Orthorhombic MnFePd2 from first principles

MnFePd2 was modelled from MnFePt2 (Pmmm; itself made from NiFe by substitution) by replacing Pt by Pd.

Method
PBEsol: plane-wave DFT (VASP), gave the structure
PET-OMat-S: machine-learned potential, relaxed for itself
r2SCAN: meta-GGA DFT (VASP), at the PBEsol geometry

Computing times, on virtual CPUs of a shared server
Method | k-points | One run
PBEsol (VASP) | 9×9×7 | 3.5 min on 8 CPUs
r2SCAN (VASP) | 9×9×7 | 8.6 min on 8 CPUs
PET-OMat-S | n/a | under 1 s on 1 CPU
One run is the wall time to compute the 8-atom cell from scratch, at fixed geometry with those k-points, plus any analysis of its bands, orbitals and charges, which differs between methods.

The density of states is a broadened average over interpolated bands, and can be 20% or more from the value at the Fermi level itself. The formation energy's elemental references include antiferromagnetic fcc Mn. Bulk MnFePd2 was computed with one antiparallel order, which can lower its symmetry. At its relaxed geometry under PBEsol, the parallel order ends about 135 meV per magnetic atom higher, and no other order was tried.

Properties
Formation energy (eV/atom): PBEsol gives −0.092, PET-OMat-S gives −0.081
Volume per atom (Å³): PBEsol gives 13.48, PET-OMat-S gives 12.87
Bulk modulus (GPa): PET-OMat-S gives 151
Density of states within 0.4 eV of E_F (states/eV per atom): PBEsol gives 0.74, r2SCAN gives 0.51

It has no band gap in PBEsol.

Stability
At 0 K, PET-OMat-S finds it unstable, with imaginary vibration at the zone centre (down to 39i cm⁻¹).

Structure
The crystal is orthorhombic (Pmmm). Its 8-atom cell in fractional coordinates:
a, b, c = 4.552, 4.552, 5.432 Å; α, β, γ = 90°, 90°, 106.58°
Mn 0 0 0.5
Mn 0.5 0.5 0.5
Fe 0 0 0
Fe 0.5 0.5 0
Pd 0.5 0 0.7531
Pd 0.5 0 0.2469
Pd 0 0.5 0.7531
Pd 0 0.5 0.2469